Relaxed structures: BaSr2Ru3O9

Biaxial strain was applied to BaSr2Ru3O9 in the (100) plane. Positive strain is tensile. The atoms and the rest of the lattice relaxed, so that the only stress is the imposed one.

BaSr2Ru3O9 (P4/mmm), -1.6% biaxial strain in the (100) plane, relaxed in PBEsol (VASP):
{"group": "Pmmm", "cell": {"a": 3.878, "b": 4.041, "c": 11.597}, "sites": [["Ba", "1h", 0.5, 0.5, 0.5], ["O", "1b", 0.5, 0, 0], ["O", "1c", 0, 0, 0.5], ["O", "1e", 0, 0.5, 0], ["O", "2q", 0, 0, 0.1651], ["O", "2r", 0, 0.5, 0.3211], ["O", "2s", 0.5, 0, 0.3282], ["Ru", "1a", 0, 0, 0], ["Ru", "2q", 0, 0, 0.331], ["Sr", "2t", 0.5, 0.5, 0.1648]]}

BaSr2Ru3O9 (P4/mmm), -0.8% biaxial strain in the (100) plane, relaxed in PBEsol (VASP):
{"group": "Pmmm", "cell": {"a": 3.91, "b": 3.998, "c": 11.691}, "sites": [["Ba", "1h", 0.5, 0.5, 0.5], ["O", "1b", 0.5, 0, 0], ["O", "1c", 0, 0, 0.5], ["O", "1e", 0, 0.5, 0], ["O", "2q", 0, 0, 0.1651], ["O", "2r", 0, 0.5, 0.3222], ["O", "2s", 0.5, 0, 0.3274], ["Ru", "1a", 0, 0, 0], ["Ru", "2q", 0, 0, 0.331], ["Sr", "2t", 0.5, 0.5, 0.1651]]}

BaSr2Ru3O9 (P4/mmm), +0.8% biaxial strain in the (100) plane, spin-polarized, relaxed in PBEsol (VASP):
{"group": "Pmmm", "cell": {"a": 3.914, "b": 3.973, "c": 11.879}, "sites": [["Ba", "1h", 0.5, 0.5, 0.5], ["O", "1b", 0.5, 0, 0], ["O", "1c", 0, 0, 0.5], ["O", "1e", 0, 0.5, 0], ["O", "2q", 0, 0, 0.1643], ["O", "2r", 0, 0.5, 0.3237], ["O", "2s", 0.5, 0, 0.326], ["Ru", "1a", 0, 0, 0], ["Ru", "2q", 0, 0, 0.3304], ["Sr", "2t", 0.5, 0.5, 0.1652]]}

BaSr2Ru3O9 (P4/mmm), +1.6% biaxial strain in the (100) plane, other dimensions held, spin-polarized, relaxed in PBEsol (VASP):
{"group": "Pmmm", "cell": {"a": 3.941, "b": 4.004, "c": 11.974}, "sites": [["Ba", "1h", 0.5, 0.5, 0.5], ["O", "1b", 0.5, 0, 0], ["O", "1c", 0, 0, 0.5], ["O", "1e", 0, 0.5, 0], ["O", "2q", 0, 0, 0.1641], ["O", "2r", 0, 0.5, 0.3237], ["O", "2s", 0.5, 0, 0.3262], ["Ru", "1a", 0, 0, 0], ["Ru", "2q", 0, 0, 0.3301], ["Sr", "2t", 0.5, 0.5, 0.1651]]}
